Relaxed structures: AuAlTeSe

Hydrostatic pressure was applied to AuAlTeSe. The atoms and the lattice relaxed at each pressure.

AuAlTeSe (Pmm2), at 2 GPa, relaxed in PBE+D3(BJ) (VASP):
{"group": "Pmm2", "cell": {"a": 4.03, "b": 4.069, "c": 5.5}, "sites": [["Al", "1d", 0.5, 0.5, 0.9859], ["Au", "1a", 0, 0, 0.9958], ["Se", "1b", 0, 0.5, 0.6887], ["Te", "1c", 0.5, 0, 0.3296]]}

AuAlTeSe (Pmm2), at 4 GPa, relaxed in PBE+D3(BJ) (VASP):
{"group": "Pmm2", "cell": {"a": 4.008, "b": 4.037, "c": 5.373}, "sites": [["Al", "1d", 0.5, 0.5, 0.9853], ["Au", "1a", 0, 0, 0.9962], ["Se", "1b", 0, 0.5, 0.6815], ["Te", "1c", 0.5, 0, 0.337]]}

AuAlTeSe (Pmm2), at 6 GPa, relaxed in PBE+D3(BJ) (VASP) (doubtful):
{"group": "Pmm2", "cell": {"a": 3.989, "b": 4.009, "c": 5.277}, "sites": [["Al", "1d", 0.5, 0.5, 0.9847], ["Au", "1a", 0, 0, 0.9967], ["Se", "1b", 0, 0.5, 0.6759], ["Te", "1c", 0.5, 0, 0.3427]]}

AuAlTeSe (Pmm2), at 8 GPa, relaxed in PBE+D3(BJ) (VASP):
{"group": "Pmm2", "cell": {"a": 3.973, "b": 3.983, "c": 5.198}, "sites": [["Al", "1d", 0.5, 0.5, 0.9841], ["Au", "1a", 0, 0, 0.9971], ["Se", "1b", 0, 0.5, 0.6714], ["Te", "1c", 0.5, 0, 0.3474]]}
